Relaxed structures: ZrHg

In ZrHg, a fraction x of the Zr atoms was replaced by Pd. Every composition used one cell of 8 atoms with 4 of these sites, and the atoms and the lattice relaxed.

ZrHg (P4/mmm), relaxed in r2SCAN (VASP):
{"group": "P4/mmm", "cell": {"a": 3.155, "c": 4.268}, "sites": [["Hg", "1d", 0.5, 0.5, 0.5], ["Zr", "1a", 0, 0, 0]]}

ZrHg (P4/mmm), relaxed in PBEsol (VASP):
{"group": "P4/mmm", "cell": {"a": 3.12, "c": 4.227}, "sites": [["Hg", "1d", 0.5, 0.5, 0.5], ["Zr", "1a", 0, 0, 0]]}

ZrHg (P4/mmm), relaxed in LDA (GPAW):
{"group": "P4/mmm", "cell": {"a": 3.077, "c": 4.214}, "sites": [["Hg", "1d", 0.5, 0.5, 0.5], ["Zr", "1a", 0, 0, 0]]}

ZrHg (P4/mmm), relaxed in mBEEF (VASP):
{"group": "P4/mmm", "cell": {"a": 3.145, "c": 4.225}, "sites": [["Hg", "1d", 0.5, 0.5, 0.5], ["Zr", "1a", 0, 0, 0]]}

Zr3PdHg4 (I4/mmm), unstable to distortion according to a learned potential, relaxed in PBEsol (VASP):
{"group": "I4/mmm", "cell": {"a": 6.1, "c": 8.591}, "sites": [["Hg", "8f", 0.25, 0.25, 0.25], ["Pd", "2a", 0, 0, 0], ["Zr", "2b", 0, 0, 0.5], ["Zr", "4c", 0, 0.5, 0]]}

ZrPdHg2 (P4/mmm), relaxed in PBEsol (VASP):
{"group": "P4/mmm", "cell": {"a": 4.112, "c": 4.559}, "sites": [["Hg", "2e", 0, 0.5, 0.5], ["Pd", "1a", 0, 0, 0], ["Zr", "1c", 0.5, 0.5, 0]]}

ZrPdHg2 (P4/mmm), relaxed in LDA (GPAW):
{"group": "P4/mmm", "cell": {"a": 4.07, "c": 4.52}, "sites": [["Hg", "2e", 0, 0.5, 0.5], ["Pd", "1a", 0, 0, 0], ["Zr", "1c", 0.5, 0.5, 0]]}

ZrPdHg2 (P4/mmm), relaxed in mBEEF (VASP):
{"group": "P4/mmm", "cell": {"a": 4.124, "c": 4.589}, "sites": [["Hg", "2e", 0, 0.5, 0.5], ["Pd", "1a", 0, 0, 0], ["Zr", "1c", 0.5, 0.5, 0]]}

ZrPd3Hg4 (I4/mmm), unstable to distortion according to a learned potential, relaxed in PBEsol (VASP) (doubtful: two programs disagree under PBEsol):
{"group": "I4/mmm", "cell": {"a": 5.882, "c": 8.45}, "sites": [["Hg", "8f", 0.25, 0.25, 0.25], ["Pd", "2a", 0, 0, 0], ["Pd", "4c", 0, 0.5, 0], ["Zr", "2b", 0, 0, 0.5]]}

PdHg (P4/mmm), relaxed in r2SCAN (VASP):
{"group": "P4/mmm", "cell": {"a": 3.05, "c": 3.801}, "sites": [["Hg", "1d", 0.5, 0.5, 0.5], ["Pd", "1a", 0, 0, 0]]}

PdHg (P4/mmm), relaxed in mBEEF (VASP):
{"group": "P4/mmm", "cell": {"a": 3.03, "c": 3.791}, "sites": [["Hg", "1d", 0.5, 0.5, 0.5], ["Pd", "1a", 0, 0, 0]]}

PdHg (P4/mmm), relaxed in LDA (SIESTA):
{"group": "P4/mmm", "cell": {"a": 2.962, "c": 3.731}, "sites": [["Hg", "1d", 0.5, 0.5, 0.5], ["Pd", "1a", 0, 0, 0]]}
